Relaxed structures: CdHg3SeTe3

One point defect at a time was put into CdHg3SeTe3: Hg-on-Cd antisite; Cd interstitial. The perfect cell has 32 atoms. Its lattice was held, and the atoms relaxed.

CdHg3SeTe3 (Pmm2), relaxed in PBEsol (GPAW):
{"group": "Pmm2", "cell": {"a": 4.544, "b": 4.547, "c": 12.761}, "sites": [["Cd", "1a", 0, 0, 0.9957], ["Hg", "1a", 0, 0, 0.5115], ["Hg", "1d", 0.5, 0.5, 0.2535], ["Hg", "1d", 0.5, 0.5, 0.7393], ["Se", "1b", 0, 0.5, 0.6254], ["Te", "1b", 0, 0.5, 0.1235], ["Te", "1c", 0.5, 0, 0.3827], ["Te", "1c", 0.5, 0, 0.8683]]}

A neutral Hg-on-Cd antisite in CdHg3SeTe3 (Pmm2), 32-atom cell, relaxed in PBEsol (GPAW):
{"group": "Fmm2", "cell": {"a": 9.094, "b": 18.177, "c": 25.521}, "sites": [["Cd", "4a", 0, 0, 0.5022], ["Cd", "8c", 0, 0.2498, 0.5021], ["Hg", "4a", 0, 0, 0.0022], ["Hg", "4a", 0, 0, 0.2442], ["Hg", "4a", 0, 0, 0.7443], ["Hg", "8c", 0, 0.2499, 0.7442], ["Hg", "16e", 0.2499, 0.125, 0.6304], ["Hg", "16e", 0.2499, 0.1251, 0.3731], ["Se", "8b", 0.25, 0.25, 0.1874], ["Se", "8d", 0.2499, 0, 0.6873], ["Te", "8b", 0.25, 0.25, 0.4382], ["Te", "8c", 0, 0.1249, 0.5659], ["Te", "8c", 0, 0.125, 0.8087], ["Te", "8c", 0, 0.125, 0.3085], ["Te", "8c", 0, 0.1256, 0.0662], ["Te", "8d", 0.2491, 0, 0.4379]]}

A neutral Cd interstitial in CdHg3SeTe3 (Pmm2), 32-atom cell, relaxed in PBEsol (GPAW):
33
Lattice="9.0945 0 0 4.5472 -9.0885 0 -4.5472 0 -12.7606" pbc="T T T"
Cd -4.492 -0.071 -12.724
Cd 0.076 -0.044 -12.722
Cd 0.117 -4.601 -12.359
Te 4.606 -6.847 -11.119
Te 4.612 -2.359 -11.122
Te 0.08 -6.971 -10.995
Te 0.069 -2.236 -10.997
Hg 6.85 -6.848 -9.454
Hg 2.383 -6.88 -9.415
Hg 2.378 -2.4 -9.44
Hg 6.849 -2.365 -9.44
Se 2.312 -0.075 -8.083
Se 2.349 -4.626 -7.96
Se 6.884 -4.612 -7.974
Se -2.216 -0.082 -8.032
Hg 4.567 -0.199 -6.677
Hg 4.615 -9.057 -6.639
Hg 0.063 -4.63 -6.514
Hg 4.626 -4.631 -6.522
Te 9.135 -7.068 -5.004
Te 0.091 -2.204 -4.977
Te 4.574 -6.872 -4.87
Te 4.624 -2.37 -4.893
Hg 6.85 -6.879 -3.239
Cd 2.299 -6.839 -3.24
Hg 9.205 -4.641 -3.218
Hg 2.386 -2.347 -3.211
Hg 6.891 -2.311 -3.246
Te 2.339 -0.062 -1.573
Te 6.885 -0.027 -1.597
Te 6.728 -4.592 -1.462
Te 2.576 -4.619 -1.424
Cd 9.191 -4.603 -0.031
